Orthorhombic Ir5Ga3 from first principles

This crystal was modelled from Co5Ga3 (Cmmm) by replacing Co by Ir.

We optimised the atoms and lattice with plane-wave r2SCAN in VASP, keeping the symmetry. We then ran MS0 (VASP) on the result. For comparison we relaxed it with PBEsol (GPAW) and the machine-learned potential MACE-MPA-0.

Computing times, on virtual CPUs of a shared Intel Xeon server
Method | k-points | One run
r2SCAN (VASP) | 8×8×10 | not given
r2SCAN (GPAW) | 8×8×10 | 3.5 min on 8 CPUs
PBEsol (GPAW) | 8×8×10 | 2.6 min on 8 CPUs
MS0 (VASP) | 8×8×10 | not given
MACE-MPA-0 | n/a | under 1 s on 1 CPU
One run is the wall time to compute the 8-atom cell from scratch, at fixed geometry with those k-points, plus any analysis of its bands, orbitals and charges, which differs between methods.

A machine-learned potential finds that this structure, once disturbed, distorts and gains at least 25 meV per atom. MS0 is the first meta-GGA “made simple”. The density of states is a broadened average over interpolated bands, and can be 20% or more from the value at the Fermi level itself.

data_Ir5Ga3
_symmetry_space_group_name_H-M 'Cmmm'
_symmetry_Int_Tables_number 65
_cell_length_a 6.962
_cell_length_b 8.173
_cell_length_c 3.982
_cell_angle_alpha 90
_cell_angle_beta 90
_cell_angle_gamma 90
loop_
_atom_site_label
_atom_site_fract_x
_atom_site_fract_y
_atom_site_fract_z
Ir1 0 0 0
Ir2 0.25 0.25 0
Ir3 0.2793 0 0.5
Ga1 0 0.5 0
Ga2 0 0.2233 0.5

Formation energy (eV/atom): r2SCAN gives −0.252, PBEsol gives −0.211, MACE-MPA-0 gives −0.233
Volume per atom (Å³): r2SCAN gives 14.16, PBEsol gives 14.04, MACE-MPA-0 gives 14.44
Bulk modulus (GPa): MACE-MPA-0 gives 262
Density of states at E_F (states/eV per atom): r2SCAN gives 0.64, PBEsol gives 0.76, MS0 gives 0.72

It has no band gap in r2SCAN, and the states at the Fermi level are mainly Ir d.

At 0 K, MACE-MPA-0 finds it unstable, with imaginary vibration at the zone centre (down to 30i cm⁻¹).